Relaxed structures: YCu

Films of YCu with (110) faces were cut to different thicknesses. Each has the bulk's composition, and bare surfaces. The in-plane lattice was held at the bulk's, and all atoms relaxed.

The (110) surface of YCu (Pm-3m), 7.3 Å film, relaxed in PBEsol (VASP):
6
Lattice="3.4245 0 0 0 4.843 0 0 0 17.8429" pbc="T T F"
Y 0 2.421 6.493
Cu 1.712 0 6.722
Y 0 0 8.921
Cu 1.712 2.421 8.921
Cu 1.712 0 11.121
Y 0 2.421 11.35

The (110) surface of YCu (Pm-3m), 7.3 Å film, relaxed in PBE (our DFT code):
6
Lattice="3.4813 0 0 0 4.9233 0 0 0 17.8429" pbc="T T F"
Y 0 2.462 6.467
Cu 1.741 0 6.674
Y 0 0 8.921
Cu 1.741 2.462 8.921
Cu 1.741 0 11.169
Y 0 2.462 11.376

The (110) surface of YCu (Pm-3m), 7.3 Å film, relaxed in r2SCAN (our DFT code):
6
Lattice="3.4629 0 0 0 4.8973 0 0 0 17.8429" pbc="T T F"
Y 0 2.449 6.476
Cu 1.731 0 6.7
Y 0 0 8.921
Cu 1.731 2.449 8.921
Cu 1.731 0 11.142
Y 0 2.449 11.366

The (110) surface of YCu (Pm-3m), 9.7 Å film, relaxed in PBEsol (VASP):
8
Lattice="3.4245 0 0 0 4.843 0 0 0 20.2643" pbc="T T F"
Y 0 2.421 6.431
Cu 1.712 0 6.79
Cu 1.712 2.421 8.675
Y 0 0 8.985
Y 0 2.421 11.28
Cu 1.712 0 11.59
Cu 1.712 2.421 13.475
Y 0 0 13.834

The (110) surface of YCu (Pm-3m), 9.7 Å film, relaxed in PBE (our DFT code):
8
Lattice="3.4813 0 0 0 4.9233 0 0 0 20.2643" pbc="T T F"
Y 0 2.462 6.403
Cu 1.741 0 6.715
Cu 1.741 2.462 8.691
Y 0 0 8.954
Y 0 2.462 11.31
Cu 1.741 0 11.573
Cu 1.741 2.462 13.55
Y 0 0 13.862

The (110) surface of YCu (Pm-3m), 9.7 Å film, relaxed in r2SCAN (our DFT code):
8
Lattice="3.4629 0 0 0 4.8973 0 0 0 20.2643" pbc="T T F"
Y 0 2.449 6.399
Cu 1.731 0 6.757
Cu 1.731 2.449 8.652
Y 0 0 8.966
Y 0 2.449 11.298
Cu 1.731 0 11.613
Cu 1.731 2.449 13.507
Y 0 0 13.865

The (110) surface of YCu (Pm-3m), 12.1 Å film, relaxed in PBEsol (VASP):
10
Lattice="3.4245 0 0 0 4.843 0 0 0 22.6858" pbc="T T F"
Y 0 2.421 6.456
Cu 1.712 0 6.763
Cu 1.712 2.421 8.774
Y 0 0 8.971
Cu 1.712 0 11.343
Y 0 2.421 11.343
Y 0 0 13.715
Cu 1.712 2.421 13.912
Cu 1.712 0 15.923
Y 0 2.421 16.23

The (110) surface of YCu (Pm-3m), 12.1 Å film, relaxed in PBE (our DFT code):
10
Lattice="3.4813 0 0 0 4.9233 0 0 0 22.6858" pbc="T T F"
Y 0 2.462 6.403
Cu 1.741 0 6.672
Cu 1.741 2.462 8.76
Y 0 0 8.926
Cu 1.741 0 11.343
Y 0 2.462 11.343
Y 0 0 13.76
Cu 1.741 2.462 13.926
Cu 1.741 0 16.014
Y 0 2.462 16.283

The (110) surface of YCu (Pm-3m), 12.1 Å film, relaxed in r2SCAN (our DFT code):
10
Lattice="3.4629 0 0 0 4.8973 0 0 0 22.6858" pbc="T T F"
Y 0 2.449 6.414
Cu 1.731 0 6.724
Cu 1.731 2.449 8.741
Y 0 0 8.946
Cu 1.731 0 11.343
Y 0 2.449 11.343
Y 0 0 13.74
Cu 1.731 2.449 13.944
Cu 1.731 0 15.962
Y 0 2.449 16.272

The (110) surface of YCu (Pm-3m), 14.5 Å film, relaxed in PBEsol (VASP):
12
Lattice="3.4245 0 0 0 4.843 0 0 0 25.1072" pbc="T T F"
Y 0 2.421 6.419
Cu 1.712 0 6.776
Cu 1.712 2.421 8.681
Y 0 0 8.972
Y 0 2.421 11.306
Cu 1.712 0 11.481
Cu 1.712 2.421 13.626
Y 0 0 13.802
Y 0 2.421 16.135
Cu 1.712 0 16.427
Cu 1.712 2.421 18.331
Y 0 0 18.688

The (110) surface of YCu (Pm-3m), 14.5 Å film, relaxed in PBE (our DFT code):
12
Lattice="3.4813 0 0 0 4.9233 0 0 0 25.1072" pbc="T T F"
Y 0 2.462 6.356
Cu 1.741 0 6.664
Cu 1.741 2.462 8.663
Y 0 0 8.907
Y 0 2.462 11.299
Cu 1.741 0 11.439
Cu 1.741 2.462 13.668
Y 0 0 13.808
Y 0 2.462 16.201
Cu 1.741 0 16.445
Cu 1.741 2.462 18.444
Y 0 0 18.752

The (110) surface of YCu (Pm-3m), 14.5 Å film, relaxed in r2SCAN (our DFT code):
12
Lattice="3.4629 0 0 0 4.8973 0 0 0 25.1072" pbc="T T F"
Y 0 2.449 6.358
Cu 1.731 0 6.717
Cu 1.731 2.449 8.624
Y 0 0 8.928
Y 0 2.449 11.294
Cu 1.731 0 11.476
Cu 1.731 2.449 13.631
Y 0 0 13.813
Y 0 2.449 16.179
Cu 1.731 0 16.483
Cu 1.731 2.449 18.39
Y 0 0 18.75
